Relaxed structures: Ni6Cu5Al

In Ni6Cu5Al, one Cu atom in 15 (site 3 of 3) was replaced by Ag or Cd. All runs used one cell of 36 atoms, in which the atoms and the lattice relaxed.

Ni6Cu5Al (Immm), relaxed in r2SCAN+SOC:
{"group": "Immm", "cell": {"a": 3.581, "b": 6.886, "c": 10.694}, "sites": [["Al", "2c", 0, 0, 0.5], ["Cu", "2b", 0, 0.5, 0.5], ["Cu", "4i", 0, 0, 0.1653], ["Cu", "4j", 0, 0.5, 0.1701], ["Ni", "4g", 0, 0.2527, 0], ["Ni", "8l", 0, 0.2485, 0.3333]]}

Ag substituting for Cu (site 3 of 3) in Ni6Cu5Al (Immm), 1 in 15, relaxed in r2SCAN:
{"group": "Imm2", "cell": {"a": 6.903, "b": 10.811, "c": 10.763}, "sites": [["Ag", "2a", 0, 0, 0.6708], ["Al", "2b", 0, 0.5, 0.5033], ["Al", "4d", 0, 0.1689, 0.4977], ["Cu", "2a", 0, 0, 0.3307], ["Cu", "2a", 0, 0, 0.9987], ["Cu", "2b", 0, 0.5, 0.1654], ["Cu", "2b", 0, 0.5, 0.8318], ["Cu", "4d", 0, 0.1638, 0.165], ["Cu", "4d", 0, 0.1697, 0.8375], ["Cu", "4d", 0, 0.3323, 0.6701], ["Cu", "4d", 0, 0.3324, 0.3307], ["Cu", "4d", 0, 0.333, 0.9991], ["Ni", "4c", 0.2405, 0.5, 0.3382], ["Ni", "4c", 0.2459, 0.5, 0.9957], ["Ni", "4c", 0.2486, 0.5, 0.6665], ["Ni", "8e", 0.2441, 0.3288, 0.1664], ["Ni", "8e", 0.2472, 0.3335, 0.5004], ["Ni", "8e", 0.2481, 0.1662, 0.3328]]}

Ag substituting for Cu (site 3 of 3) in Ni6Cu5Al (Immm), 1 in 15, relaxed in PBEsol:
{"group": "Imm2", "cell": {"a": 6.895, "b": 10.774, "c": 10.727}, "sites": [["Ag", "2a", 0, 0, 0.6702], ["Al", "2b", 0, 0.5, 0.5031], ["Al", "4d", 0, 0.1688, 0.4978], ["Cu", "2a", 0, 0, 0.3308], ["Cu", "2a", 0, 0, 0.9989], ["Cu", "2b", 0, 0.5, 0.1655], ["Cu", "2b", 0, 0.5, 0.8317], ["Cu", "4d", 0, 0.164, 0.1652], ["Cu", "4d", 0, 0.1695, 0.8372], ["Cu", "4d", 0, 0.3324, 0.67], ["Cu", "4d", 0, 0.3325, 0.3308], ["Cu", "4d", 0, 0.3329, 0.9992], ["Ni", "4c", 0.2414, 0.5, 0.3377], ["Ni", "4c", 0.2453, 0.5, 0.9958], ["Ni", "4c", 0.2489, 0.5, 0.6667], ["Ni", "8e", 0.2441, 0.3291, 0.1666], ["Ni", "8e", 0.248, 0.3335, 0.5004], ["Ni", "8e", 0.2485, 0.1662, 0.3328]]}

Ag substituting for Cu (site 3 of 3) in Ni6Cu5Al (Immm), 1 in 15, relaxed in r2SCAN+SOC:
{"group": "Imm2", "cell": {"a": 6.906, "b": 10.81, "c": 10.76}, "sites": [["Ag", "2a", 0, 0, 0.6708], ["Al", "2b", 0, 0.5, 0.5033], ["Al", "4d", 0, 0.1689, 0.4977], ["Cu", "2a", 0, 0, 0.3307], ["Cu", "2a", 0, 0, 0.9987], ["Cu", "2b", 0, 0.5, 0.1654], ["Cu", "2b", 0, 0.5, 0.8318], ["Cu", "4d", 0, 0.1639, 0.165], ["Cu", "4d", 0, 0.1697, 0.8375], ["Cu", "4d", 0, 0.3323, 0.6701], ["Cu", "4d", 0, 0.3324, 0.3306], ["Cu", "4d", 0, 0.333, 0.9992], ["Ni", "4c", 0.2405, 0.5, 0.3381], ["Ni", "4c", 0.246, 0.5, 0.9957], ["Ni", "4c", 0.2486, 0.5, 0.6666], ["Ni", "8e", 0.2441, 0.3289, 0.1664], ["Ni", "8e", 0.2472, 0.3335, 0.5004], ["Ni", "8e", 0.2481, 0.1662, 0.3328]]}

Cd substituting for Cu (site 3 of 3) in Ni6Cu5Al (Immm), 1 in 15, relaxed in r2SCAN:
{"group": "Imm2", "cell": {"a": 6.82, "b": 10.9, "c": 10.858}, "sites": [["Al", "2b", 0, 0.5, 0.5047], ["Al", "4d", 0, 0.1716, 0.4949], ["Cd", "2a", 0, 0, 0.6749], ["Cu", "2a", 0, 0, 0.3306], ["Cu", "2a", 0, 0, 0.9989], ["Cu", "2b", 0, 0.5, 0.1651], ["Cu", "2b", 0, 0.5, 0.8319], ["Cu", "4d", 0, 0.1634, 0.1652], ["Cu", "4d", 0, 0.1712, 0.8386], ["Cu", "4d", 0, 0.3323, 0.33], ["Cu", "4d", 0, 0.3326, 0.6697], ["Cu", "4d", 0, 0.3337, 0.9991], ["Ni", "4c", 0.2378, 0.5, 0.34], ["Ni", "4c", 0.2488, 0.5, 0.6667], ["Ni", "4c", 0.2489, 0.5, 0.9959], ["Ni", "8e", 0.2444, 0.3281, 0.1655], ["Ni", "8e", 0.2476, 0.3337, 0.5004], ["Ni", "8e", 0.2486, 0.166, 0.3325]]}

Cd substituting for Cu (site 3 of 3) in Ni6Cu5Al (Immm), 1 in 15, relaxed in PBEsol:
{"group": "Imm2", "cell": {"a": 6.832, "b": 10.847, "c": 10.807}, "sites": [["Al", "2b", 0, 0.5, 0.5044], ["Al", "4d", 0, 0.1717, 0.4948], ["Cd", "2a", 0, 0, 0.6743], ["Cu", "2a", 0, 0, 0.3307], ["Cu", "2a", 0, 0, 0.999], ["Cu", "2b", 0, 0.5, 0.1652], ["Cu", "2b", 0, 0.5, 0.8319], ["Cu", "4d", 0, 0.1636, 0.1653], ["Cu", "4d", 0, 0.171, 0.8384], ["Cu", "4d", 0, 0.3325, 0.3301], ["Cu", "4d", 0, 0.3327, 0.6697], ["Cu", "4d", 0, 0.3337, 0.9992], ["Ni", "4c", 0.2389, 0.5, 0.3395], ["Ni", "4c", 0.2482, 0.5, 0.996], ["Ni", "4c", 0.2491, 0.5, 0.6669], ["Ni", "8e", 0.2445, 0.3283, 0.1658], ["Ni", "8e", 0.2484, 0.3337, 0.5004], ["Ni", "8e", 0.2489, 0.1661, 0.3325]]}

Cd substituting for Cu (site 3 of 3) in Ni6Cu5Al (Immm), 1 in 15, relaxed in r2SCAN+SOC:
{"group": "Imm2", "cell": {"a": 6.822, "b": 10.898, "c": 10.856}, "sites": [["Al", "2a", 0, 0, 0.4953], ["Al", "4d", 0, 0.3284, 0.5052], ["Cd", "2b", 0, 0.5, 0.3251], ["Cu", "2a", 0, 0, 0.168], ["Cu", "2a", 0, 0, 0.8349], ["Cu", "2b", 0, 0.5, 0.0011], ["Cu", "2b", 0, 0.5, 0.6694], ["Cu", "4d", 0, 0.1663, 0.0009], ["Cu", "4d", 0, 0.1673, 0.3302], ["Cu", "4d", 0, 0.1677, 0.67], ["Cu", "4d", 0, 0.3289, 0.1614], ["Cu", "4d", 0, 0.3366, 0.8349], ["Ni", "4c", 0.2379, 0, 0.6601], ["Ni", "4c", 0.2488, 0, 0.3332], ["Ni", "4c", 0.2489, 0, 0.0041], ["Ni", "8e", 0.2444, 0.1719, 0.8345], ["Ni", "8e", 0.2476, 0.1663, 0.4996], ["Ni", "8e", 0.2486, 0.334, 0.6675]]}
